Relaxed structures: VNi6Ge6

Films of VNi6Ge6 with (10-11) faces were cut to different thicknesses. Each has the bulk's composition, and bare surfaces. Indices refer to the conventional cell of the ordered crystal (P6/mmm). The in-plane lattice was held at the bulk's, and all atoms relaxed.

The (10-11) surface of VNi6Ge6 (P6/mmm), 3.8 Å film, spin-polarized, relaxed in r2SCAN:
13
Lattice="5.0253 0 0 -2.5126 8.8065 0 0 0 15.5074" pbc="T T F"
Ge 2.513 3.585 5.609
Ni 0 2.95 6.172
Ge 0 0.863 6.908
Ni -1.274 4.726 7.244
Ni 1.274 4.726 7.244
Ge 0 6.673 7.238
V 2.513 2.122 7.754
Ge 2.513 6.377 8.269
Ni -1.239 8.325 8.263
Ni 1.239 8.325 8.263
Ge 0 3.381 8.6
Ni 0 1.294 9.335
Ge 2.513 0.659 9.899

The (10-11) surface of VNi6Ge6 (P6/mmm), 3.8 Å film, spin-polarized, relaxed in PBEsol:
13
Lattice="4.9849 0 0 -2.4925 8.794 0 0 0 15.5074" pbc="T T F"
Ge 2.492 3.492 5.704
Ni 0 3.039 6.118
Ge 0 0.981 6.936
Ge 0 6.634 7.201
Ni -1.273 4.708 7.336
Ni 1.273 4.708 7.336
V 2.492 2.119 7.754
Ni -1.219 8.324 8.171
Ni 1.219 8.324 8.171
Ge 2.492 6.398 8.306
Ge 0 3.257 8.571
Ni 0 1.199 9.39
Ge 2.492 0.746 9.804

The (10-11) surface of VNi6Ge6 (P6/mmm), 7.5 Å film, spin-polarized, relaxed in r2SCAN:
26
Lattice="5.0253 0 0 -2.5126 8.8065 0 0 0 19.2685" pbc="T T F"
Ge 0 1.402 6.518
Ge 2.513 4.408 6.528
Ge 0 6.174 6.724
Ni 0 3.746 6.798
Ni -1.159 8.375 7.004
Ni 1.159 8.375 7.004
V 2.513 2.16 7.839
Ge 2.513 6.748 7.978
Ni -1.226 4.808 8.709
Ni 1.226 4.808 8.709
Ni 0 0.244 8.931
Ge 0 2.736 8.937
Ge 0 8.699 9.123
Ge 0 6.473 10.145
Ge 2.513 3.63 10.332
Ni 2.513 6.122 10.338
Ni 1.286 1.558 10.56
Ni 3.739 1.558 10.56
Ge 2.513 8.424 11.291
V 0 4.206 11.429
Ni -1.159 6.797 12.264
Ni 1.159 6.797 12.264
Ge 2.513 0.192 12.545
Ni 2.513 2.62 12.47
Ge 0 1.958 12.741
Ge 2.513 4.964 12.75

The (10-11) surface of VNi6Ge6 (P6/mmm), 7.5 Å film, spin-polarized, relaxed in PBEsol:
26
Lattice="4.9849 0 0 -2.4925 8.794 0 0 0 19.2685" pbc="T T F"
Ge 0 1.415 6.609
Ge 2.492 4.273 6.588
Ni 0 3.764 6.77
Ge 0 6.191 6.787
Ni -1.155 8.353 7.004
Ni 1.155 8.353 7.004
V 2.492 2.036 7.768
Ge 2.492 6.749 8.016
Ni -1.219 4.775 8.698
Ni 1.219 4.775 8.698
Ge 0 2.733 8.936
Ni 0 0.237 8.954
Ge 0 8.703 9.144
Ge 0 6.449 10.124
Ge 2.492 3.624 10.332
Ni 2.492 6.12 10.314
Ni 1.273 1.582 10.57
Ni 3.712 1.582 10.57
Ge 2.492 8.402 11.253
V 0 4.321 11.501
Ni -1.155 6.798 12.264
Ni 1.155 6.798 12.264
Ge 2.492 0.166 12.481
Ni 2.492 2.593 12.498
Ge 0 2.084 12.681
Ge 2.492 4.942 12.659

The (10-11) surface of VNi6Ge6 (P6/mmm), 11.3 Å film, spin-polarized, relaxed in r2SCAN:
39
Lattice="5.0253 0 0 -2.5126 8.8065 0 0 0 23.0295" pbc="T T F"
Ge 0 1.429 6.452
Ge 2.513 4.429 6.524
Ni 0 3.764 6.797
Ge 0 6.191 6.766
Ni -1.17 8.359 6.959
Ni 1.17 8.359 6.959
V 2.513 2.184 7.839
Ge 2.513 6.79 8.06
Ni -1.235 4.836 8.718
Ni 1.235 4.836 8.718
Ni 0 0.429 8.779
Ge 0 2.798 8.944
Ge 0 8.706 9.041
Ge 0 6.476 10.178
Ge 2.513 3.571 10.306
Ni 2.513 5.987 10.484
Ni 1.257 1.564 10.598
Ni 3.768 1.564 10.598
Ge 2.513 8.309 10.911
V 0 4.244 11.515
Ge 2.513 0.179 12.118
Ni -1.257 6.924 12.431
Ni 1.257 6.924 12.431
Ni 2.513 2.501 12.546
Ge 2.513 4.917 12.724
Ge 0 2.012 12.851
Ge 2.513 8.588 13.989
Ge 0 5.69 14.086
Ni 1.235 3.652 14.312
Ni 3.791 3.652 14.312
Ni 0 8.059 14.25
Ge 2.513 1.698 14.969
V 2.513 6.304 15.191
Ni 1.17 0.129 16.071
Ni 3.856 0.129 16.071
Ni 0 4.724 16.233
Ge 0 2.297 16.264
Ge 2.513 4.059 16.506
Ge 0 7.059 16.578

The (10-11) surface of VNi6Ge6 (P6/mmm), 11.3 Å film, spin-polarized, relaxed in PBEsol:
39
Lattice="4.9849 0 0 -2.4925 8.794 0 0 0 23.0295" pbc="T T F"
Ge 0 1.452 6.543
Ge 2.492 4.308 6.576
Ni 0 3.792 6.768
Ge 0 6.21 6.82
Ni -1.165 8.338 6.971
Ni 1.165 8.338 6.971
V 2.492 2.104 7.815
Ge 2.492 6.812 8.143
Ni -1.228 4.83 8.697
Ni 1.228 4.83 8.697
Ni 0 0.433 8.799
Ge 0 2.804 8.946
Ge 0 8.702 9.071
Ge 0 6.441 10.206
Ge 2.492 3.568 10.297
Ni 2.492 5.954 10.498
Ni 1.246 1.573 10.599
Ni 3.739 1.573 10.599
Ge 2.492 8.288 10.91
V 0 4.238 11.515
Ge 2.492 0.188 12.12
Ni -1.246 6.903 12.43
Ni 1.246 6.903 12.43
Ni 2.492 2.522 12.532
Ge 2.492 4.908 12.733
Ge 0 2.035 12.824
Ge 2.492 8.568 13.959
Ge 0 5.672 14.084
Ni 0 8.043 14.231
Ni 1.228 3.646 14.333
Ni 3.757 3.646 14.333
Ge 2.492 1.664 14.887
V 2.492 6.372 15.215
Ni 1.165 0.138 16.059
Ni 3.82 0.138 16.059
Ge 0 2.266 16.21
Ni 0 4.684 16.261
Ge 2.492 4.168 16.453
Ge 0 7.024 16.486
